Computed properties of Ir4GeSi (P4mm)

This crystal was built from Ni4GeSi (P4mm) by replacing Ni by Ir.

Method
Structure relaxed by r2SCAN in a DFT program. Relaxed separately: the hybrid HSE06.

Computing times, on virtual CPUs of a shared AMD EPYC server
Method | k-points | One run
r2SCAN | 10×10×6 | 64 s on 1 CPU
r2SCAN+rVV10 | 10×10×6 | 41 s on 1 CPU
HSE06 | 8×8×5 | 83 s on 4 CPUs
One run is the wall time to compute the 6-atom cell from scratch, at fixed geometry with those k-points, plus any analysis of its bands, orbitals and charges, which differs between methods.

A machine-learned potential finds that this structure, once disturbed, distorts and gains at least 100 meV per atom. The plasma energy is the unscreened one, from the bands' slopes on the Fermi surface, which was sampled on a fine grid of its own, and not on the k-mesh. It is not the plasmon's energy, which is shifted by transitions between bands. Among metals that have been measured, Drude fits to optical data mostly come within 10% of such values for simple and noble metals. They are up to about 40% lower for transition metals and their compounds, and lower still for strongly correlated ones. The mean over directions is a root mean square. Spin-orbit coupling can matter with Ir: in tests on metals with 5d elements, it lowered the plasma energy by 5% typically and 17% at most. The product ρλ of resistivity and mean free path follows from the Fermi surface alone, which was sampled on a fine grid of its own, and not on the k-mesh. It assumes one mean free path λ for all electrons, and gives neither ρ nor λ by itself. The smaller it is, the less resistivity a thin film's or wire's surfaces add. As a guide to real films it is rough: among metals that have been measured, fits to resistivity against thickness match it for some, and are larger for most, at times tenfold. The mean over directions is a harmonic one. Spin-orbit coupling can matter with Ir: in tests on W and Pt, it raised ρλ by 10 to 25%. HSE06 tends to make a metal's bands too wide and its moments too large, so a GGA is often nearer to measurement.

Structure
data_Ir4GeSi
_symmetry_space_group_name_H-M 'P4mm'
_symmetry_Int_Tables_number 99
_cell_length_a 3.83
_cell_length_b 3.83
_cell_length_c 6.021
_cell_angle_alpha 90
_cell_angle_beta 90
_cell_angle_gamma 90
loop_
_atom_site_label
_atom_site_fract_x
_atom_site_fract_y
_atom_site_fract_z
Si1 0.5 0.5 0.9055
Ir1 0 0 0.9997
Ir2 0.5 0.5 0.2839
Ir3 0 0.5 0.6609
Ge1 0 0 0.3911

Stability
At 0 K, PBEsol in a DFT program finds it unstable, with imaginary vibration at the zone centre (down to 46i cm⁻¹).

Properties
Method | Formation energy (eV/atom) | Volume per atom (Å³) | Drude plasma energy (mean over directions), in eV | Resistivity times mean free path, ρλ (mean over directions), in 10⁻¹⁶ Ω m²
r2SCAN | −0.069 | 14.72 | 3.19 | 12.5
HSE06 | −0.169 | 14.56 | n/a | n/a

It has no band gap in r2SCAN, and the states at the Fermi level are mainly Ir d. It has none in HSE06 either.